Relaxed structures: CrFeAl2

In CrFeAl2, one Cr atom in 8 was replaced by Mo or W. All runs used one cell of 32 atoms, in which the atoms and the lattice relaxed.

CrFeAl2 (P4/mmm), spin-polarized, relaxed in LDA (VASP):
{"group": "P4/mmm", "cell": {"a": 2.853, "c": 5.938}, "sites": [["Al", "2g", 0, 0, 0.2749], ["Cr", "1c", 0.5, 0.5, 0], ["Fe", "1d", 0.5, 0.5, 0.5]]}

Mo substituting for Cr in CrFeAl2 (P4/mmm), 1 in 8, spin-polarized, relaxed in LDA (VASP):
{"group": "I4/mmm", "cell": {"a": 5.677, "c": 24.221}, "sites": [["Al", "16m", 0.2487, 0.2487, 0.4287], ["Al", "16m", 0.2495, 0.2495, 0.1822], ["Cr", "2b", 0, 0, 0.5], ["Cr", "4c", 0, 0.5, 0], ["Cr", "4d", 0, 0.5, 0.25], ["Cr", "4e", 0, 0, 0.2503], ["Fe", "4e", 0, 0, 0.1266], ["Fe", "4e", 0, 0, 0.3731], ["Fe", "8g", 0, 0.5, 0.1273], ["Mo", "2a", 0, 0, 0]]}

W substituting for Cr in CrFeAl2 (P4/mmm), 1 in 8, spin-polarized, relaxed in LDA (VASP):
{"group": "I4/mmm", "cell": {"a": 5.671, "c": 24.265}, "sites": [["Al", "16m", 0.2478, 0.2478, 0.4285], ["Al", "16m", 0.249, 0.249, 0.1822], ["Cr", "2b", 0, 0, 0.5], ["Cr", "4c", 0, 0.5, 0], ["Cr", "4d", 0, 0.5, 0.25], ["Cr", "4e", 0, 0, 0.2504], ["Fe", "4e", 0, 0, 0.1262], ["Fe", "4e", 0, 0, 0.3726], ["Fe", "8g", 0, 0.5, 0.1275], ["W", "2a", 0, 0, 0]]}
